Relaxed structures: TiNbWRu

One point defect at a time was put into TiNbWRu: Ti-on-Nb antisite; W-on-Nb antisite; Ru vacancy. The perfect cell has 32 atoms. Its lattice was held, and the atoms relaxed.

A neutral Ti-on-Nb antisite in TiNbWRu (Pmmm), 32-atom cell, relaxed in r2SCAN:
{"group": "Immm", "cell": {"a": 8.864, "b": 9.013, "c": 12.593}, "sites": [["Nb", "2b", 0, 0.5, 0.5], ["Nb", "2c", 0, 0, 0.5], ["Nb", "2d", 0, 0.5, 0], ["Nb", "4i", 0, 0, 0.2485], ["Nb", "4j", 0, 0.5, 0.2498], ["Ru", "8l", 0, 0.2485, 0.1245], ["Ru", "8l", 0, 0.2494, 0.375], ["Ti", "2a", 0, 0, 0], ["Ti", "8k", 0.25, 0.25, 0.25], ["Ti", "8n", 0.2482, 0.2487, 0], ["W", "8m", 0.2493, 0.5, 0.375], ["W", "8m", 0.25, 0, 0.3752]]}

A neutral Ti-on-Nb antisite in TiNbWRu (Pmmm), 32-atom cell, relaxed in PBEsol:
{"group": "Immm", "cell": {"a": 8.815, "b": 8.934, "c": 12.514}, "sites": [["Nb", "2b", 0, 0.5, 0.5], ["Nb", "2c", 0, 0, 0.5], ["Nb", "2d", 0, 0.5, 0], ["Nb", "4i", 0, 0, 0.2486], ["Nb", "4j", 0, 0.5, 0.2498], ["Ru", "8l", 0, 0.2485, 0.1244], ["Ru", "8l", 0, 0.2495, 0.375], ["Ti", "2a", 0, 0, 0], ["Ti", "8k", 0.25, 0.25, 0.25], ["Ti", "8n", 0.2483, 0.2488, 0], ["W", "8m", 0.2496, 0.5, 0.3752], ["W", "8m", 0.2499, 0, 0.3751]]}

A neutral W-on-Nb antisite in TiNbWRu (Pmmm), 32-atom cell, relaxed in r2SCAN:
{"group": "Immm", "cell": {"a": 8.864, "b": 9.013, "c": 12.593}, "sites": [["Nb", "2b", 0, 0.5, 0.5], ["Nb", "2c", 0, 0, 0.5], ["Nb", "2d", 0, 0.5, 0], ["Nb", "4i", 0, 0, 0.2494], ["Nb", "4j", 0, 0.5, 0.2503], ["Ru", "8l", 0, 0.2488, 0.1238], ["Ru", "8l", 0, 0.2506, 0.3746], ["Ti", "8k", 0.25, 0.25, 0.25], ["Ti", "8n", 0.2492, 0.2495, 0], ["W", "2a", 0, 0, 0], ["W", "8m", 0.2473, 0, 0.1237], ["W", "8m", 0.2496, 0.5, 0.1253]]}

A neutral W-on-Nb antisite in TiNbWRu (Pmmm), 32-atom cell, relaxed in PBEsol:
{"group": "Immm", "cell": {"a": 8.815, "b": 8.934, "c": 12.514}, "sites": [["Nb", "2b", 0, 0.5, 0.5], ["Nb", "2c", 0, 0, 0.5], ["Nb", "2d", 0, 0.5, 0], ["Nb", "4i", 0, 0, 0.2494], ["Nb", "4j", 0, 0.5, 0.2503], ["Ru", "8l", 0, 0.249, 0.1239], ["Ru", "8l", 0, 0.2505, 0.3746], ["Ti", "8k", 0.25, 0.25, 0.25], ["Ti", "8n", 0.2493, 0.2495, 0], ["W", "2a", 0, 0, 0], ["W", "8m", 0.2477, 0, 0.1239], ["W", "8m", 0.2497, 0.5, 0.1252]]}

A neutral Ru vacancy in TiNbWRu (Pmmm), 32-atom cell, relaxed in r2SCAN:
{"group": "Immm", "cell": {"a": 8.864, "b": 9.013, "c": 12.593}, "sites": [["Nb", "8l", 0, 0.2501, 0.3747], ["Nb", "8l", 0, 0.2568, 0.123], ["Ru", "2a", 0, 0, 0], ["Ru", "2b", 0, 0.5, 0.5], ["Ru", "2c", 0, 0, 0.5], ["Ru", "4i", 0, 0, 0.2496], ["Ru", "4j", 0, 0.5, 0.2515], ["Ti", "8m", 0.2467, 0, 0.1251], ["Ti", "8m", 0.2478, 0.5, 0.124], ["W", "8k", 0.25, 0.25, 0.25], ["W", "8n", 0.2499, 0.251, 0.5]]}

A neutral Ru vacancy in TiNbWRu (Pmmm), 32-atom cell, relaxed in PBEsol:
{"group": "Immm", "cell": {"a": 8.815, "b": 8.934, "c": 12.514}, "sites": [["Nb", "8l", 0, 0.2501, 0.3747], ["Nb", "8l", 0, 0.2569, 0.1231], ["Ru", "2a", 0, 0, 0], ["Ru", "2b", 0, 0.5, 0.5], ["Ru", "2c", 0, 0, 0.5], ["Ru", "4i", 0, 0, 0.2493], ["Ru", "4j", 0, 0.5, 0.2516], ["Ti", "8m", 0.2469, 0, 0.125], ["Ti", "8m", 0.2479, 0.5, 0.1241], ["W", "8k", 0.25, 0.25, 0.25], ["W", "8n", 0.2498, 0.251, 0.5]]}

A neutral Ru vacancy in TiNbWRu (Pmmm), 32-atom cell, relaxed in r2SCAN+SOC:
{"group": "Immm", "cell": {"a": 8.868, "b": 9.016, "c": 12.584}, "sites": [["Nb", "8l", 0, 0.2501, 0.3746], ["Nb", "8l", 0, 0.2568, 0.123], ["Ru", "2a", 0, 0, 0], ["Ru", "2b", 0, 0.5, 0.5], ["Ru", "2c", 0, 0, 0.5], ["Ru", "4i", 0, 0, 0.2496], ["Ru", "4j", 0, 0.5, 0.2515], ["Ti", "8m", 0.2468, 0, 0.1251], ["Ti", "8m", 0.2478, 0.5, 0.124], ["W", "8k", 0.25, 0.25, 0.25], ["W", "8n", 0.2498, 0.2511, 0.5]]}
